Relaxed structures: ScInSi2O7

Hydrostatic pressure was applied to ScInSi2O7. The atoms and the lattice relaxed at each pressure.

ScInSi2O7 (C2), at 3 GPa, relaxed in PBEsol (GPAW):
{"group": "C2", "cell": {"a": 6.542, "b": 8.509, "c": 4.699, "beta": 102.47}, "sites": [["In", "2a", 0, 0.3043, 0], ["O", "2b", 0, 0.0094, 0.5], ["O", "4c", 0.1034, 0.5016, 0.2783], ["O", "4c", 0.2309, 0.8388, 0.2181], ["O", "4c", 0.2444, 0.1578, 0.2138], ["Sc", "2a", 0, 0.69, 0], ["Si", "4c", 0.226, 0.9999, 0.4099]]}

ScInSi2O7 (C2), at 6 GPa, relaxed in PBEsol (GPAW):
{"group": "C2", "cell": {"a": 6.516, "b": 8.435, "c": 4.674, "beta": 102.23}, "sites": [["In", "2a", 0, 0.3027, 0], ["O", "2b", 0, 0.01, 0.5], ["O", "4c", 0.1028, 0.5014, 0.2766], ["O", "4c", 0.2323, 0.8376, 0.2202], ["O", "4c", 0.2461, 0.1591, 0.2161], ["Sc", "2a", 0, 0.6912, 0], ["Si", "4c", 0.2273, 0.9999, 0.4117]]}

ScInSi2O7 (C2), at 12 GPa, relaxed in PBEsol (GPAW):
{"group": "C2", "cell": {"a": 6.475, "b": 8.273, "c": 4.63, "beta": 101.62}, "sites": [["In", "2a", 0, 0.2988, 0], ["O", "2b", 0, 0.011, 0.5], ["O", "4c", 0.1021, 0.5011, 0.2726], ["O", "4c", 0.2355, 0.8351, 0.2248], ["O", "4c", 0.2498, 0.162, 0.222], ["Sc", "2a", 0, 0.694, 0], ["Si", "4c", 0.2302, 0.9998, 0.4162]]}
